Relaxed structures: Na2Be2O3

Shear strain was applied to Na2Be2O3 between [001] and [010]. The strain is the decrease of the right angle between them, in hundredths of a radian. Indices refer to the conventional cell of the ordered crystal (P21/c). Only the atoms relaxed in the strained cells.

Na2Be2O3 (P21/c), relaxed in PBEsol:
{"group": "P2_1/c", "cell": {"a": 4.909, "b": 5.219, "c": 5.337, "beta": 113.32}, "sites": [["Be", "4e", 0.3316, 0.6016, 0.5712], ["Na", "4e", 0.1882, 0.1246, 0.4275], ["O", "2a", 0, 0, 0], ["O", "4e", 0.4114, 0.6478, 0.2934]]}

Na2Be2O3 (P21/c), +1.12% shear strain between [001] and [010], relaxed in PBEsol:
{"group": "P-1", "cell": {"a": 4.909, "b": 5.219, "c": 5.338, "alpha": 89.36, "beta": 66.68, "gamma": 89.75}, "sites": [["Be", "2i", 0.3316, 0.1018, 0.9285], ["Be", "2i", 0.3316, 0.3985, 0.4292], ["Na", "2i", 0.1876, 0.8744, 0.5732], ["Na", "2i", 0.1889, 0.6236, 0.0717], ["O", "1a", 0, 0, 0], ["O", "1g", 0, 0.5, 0.5], ["O", "2i", 0.4111, 0.1481, 0.2066], ["O", "2i", 0.4117, 0.3525, 0.7067]]}

Na2Be2O3 (P21/c), +1.12% shear strain between [001] and [010], relaxed in r2SCAN:
{"group": "P-1", "cell": {"a": 4.891, "b": 5.211, "c": 5.322, "alpha": 89.36, "beta": 66.85, "gamma": 89.75}, "sites": [["Be", "2i", 0.3313, 0.1019, 0.9288], ["Be", "2i", 0.3313, 0.3984, 0.4295], ["Na", "2i", 0.1877, 0.8747, 0.5729], ["Na", "2i", 0.1892, 0.6232, 0.0713], ["O", "1a", 0, 0, 0], ["O", "1g", 0, 0.5, 0.5], ["O", "2i", 0.4112, 0.1482, 0.2071], ["O", "2i", 0.4118, 0.3524, 0.7072]]}

Na2Be2O3 (P21/c), +2.25% shear strain between [001] and [010], relaxed in PBEsol:
{"group": "P-1", "cell": {"a": 4.909, "b": 5.219, "c": 5.338, "alpha": 88.71, "beta": 66.68, "gamma": 89.49}, "sites": [["Be", "2i", 0.3315, 0.1019, 0.9283], ["Be", "2i", 0.3315, 0.3988, 0.4296], ["Na", "2i", 0.187, 0.8734, 0.5739], ["Na", "2i", 0.1896, 0.6226, 0.071], ["O", "1a", 0, 0, 0], ["O", "1g", 0, 0.5, 0.5], ["O", "2i", 0.4108, 0.1484, 0.2066], ["O", "2i", 0.4119, 0.3529, 0.7068]]}

Na2Be2O3 (P21/c), +2.25% shear strain between [001] and [010], relaxed in r2SCAN:
{"group": "P-1", "cell": {"a": 4.891, "b": 5.212, "c": 5.322, "alpha": 88.71, "beta": 66.85, "gamma": 89.49}, "sites": [["Be", "2i", 0.3312, 0.1021, 0.9285], ["Be", "2i", 0.3312, 0.3986, 0.4299], ["Na", "2i", 0.187, 0.8736, 0.5736], ["Na", "2i", 0.19, 0.6221, 0.0706], ["O", "1a", 0, 0, 0], ["O", "1g", 0, 0.5, 0.5], ["O", "2i", 0.4109, 0.1485, 0.2071], ["O", "2i", 0.4121, 0.3528, 0.7073]]}

Na2Be2O3 (P21/c), +3.38% shear strain between [001] and [010], relaxed in PBEsol:
{"group": "P-1", "cell": {"a": 4.909, "b": 5.22, "c": 5.338, "alpha": 88.06, "beta": 66.68, "gamma": 89.23}, "sites": [["Be", "2i", 0.3314, 0.1019, 0.9281], ["Be", "2i", 0.3315, 0.399, 0.4301], ["Na", "2i", 0.1864, 0.8725, 0.5746], ["Na", "2i", 0.1904, 0.6215, 0.0702], ["O", "1a", 0, 0, 0], ["O", "1g", 0, 0.5, 0.5], ["O", "2i", 0.4105, 0.1487, 0.2066], ["O", "2i", 0.4121, 0.3533, 0.707]]}

Na2Be2O3 (P21/c), +3.38% shear strain between [001] and [010], relaxed in r2SCAN:
{"group": "P-1", "cell": {"a": 4.891, "b": 5.212, "c": 5.323, "alpha": 88.06, "beta": 66.84, "gamma": 89.24}, "sites": [["Be", "2i", 0.3311, 0.1021, 0.9283], ["Be", "2i", 0.3312, 0.3989, 0.4305], ["Na", "2i", 0.1864, 0.8726, 0.5744], ["Na", "2i", 0.1908, 0.6211, 0.0698], ["O", "1a", 0, 0, 0], ["O", "1g", 0, 0.5, 0.5], ["O", "2i", 0.4106, 0.1487, 0.2071], ["O", "2i", 0.4123, 0.3533, 0.7074]]}
